Relaxed structures: CdZnS2

Biaxial strain was applied to CdZnS2 in the (0001) plane. Positive strain is tensile. Indices refer to the conventional cell of the ordered crystal (P3m1). The atoms and the rest of the lattice relaxed, so that the only stress is the imposed one.

CdZnS2 (P3m1), +2% biaxial strain in the (0001) plane, relaxed in PBEsol (GPAW):
{"group": "P3m1", "cell": {"a": 4.011, "c": 12.845}, "sites": [["Cd", "1b", "1/3", "2/3", 0.008], ["Cd", "1c", "2/3", "1/3", 0.7402], ["S", "1a", 0, 0, 0.0796], ["S", "1b", "1/3", "2/3", 0.3118], ["S", "1b", "1/3", "2/3", 0.813], ["S", "1c", "2/3", "1/3", 0.5443], ["Zn", "1a", 0, 0, 0.2603], ["Zn", "1b", "1/3", "2/3", 0.4928]]}

CdZnS2 (P3m1), +3% biaxial strain in the (0001) plane, relaxed in PBEsol (GPAW):
{"group": "P3m1", "cell": {"a": 4.05, "c": 12.752}, "sites": [["Cd", "1b", "1/3", "2/3", 0.009], ["Cd", "1c", "2/3", "1/3", 0.7415], ["S", "1a", 0, 0, 0.0784], ["S", "1b", "1/3", "2/3", 0.3111], ["S", "1b", "1/3", "2/3", 0.8122], ["S", "1c", "2/3", "1/3", 0.5438], ["Zn", "1a", 0, 0, 0.2606], ["Zn", "1b", "1/3", "2/3", 0.4935]]}

CdZnS2 (P3m1), +3% biaxial strain in the (0001) plane, other dimensions held, relaxed in PBEsol (GPAW):
{"group": "P3m1", "cell": {"a": 4.05, "c": 13.036}, "sites": [["Cd", "1b", "1/3", "2/3", 0.0079], ["Cd", "1c", "2/3", "1/3", 0.7405], ["S", "1a", 0, 0, 0.0795], ["S", "1b", "1/3", "2/3", 0.3122], ["S", "1b", "1/3", "2/3", 0.8133], ["S", "1c", "2/3", "1/3", 0.5452], ["Zn", "1a", 0, 0, 0.2593], ["Zn", "1b", "1/3", "2/3", 0.4922]]}
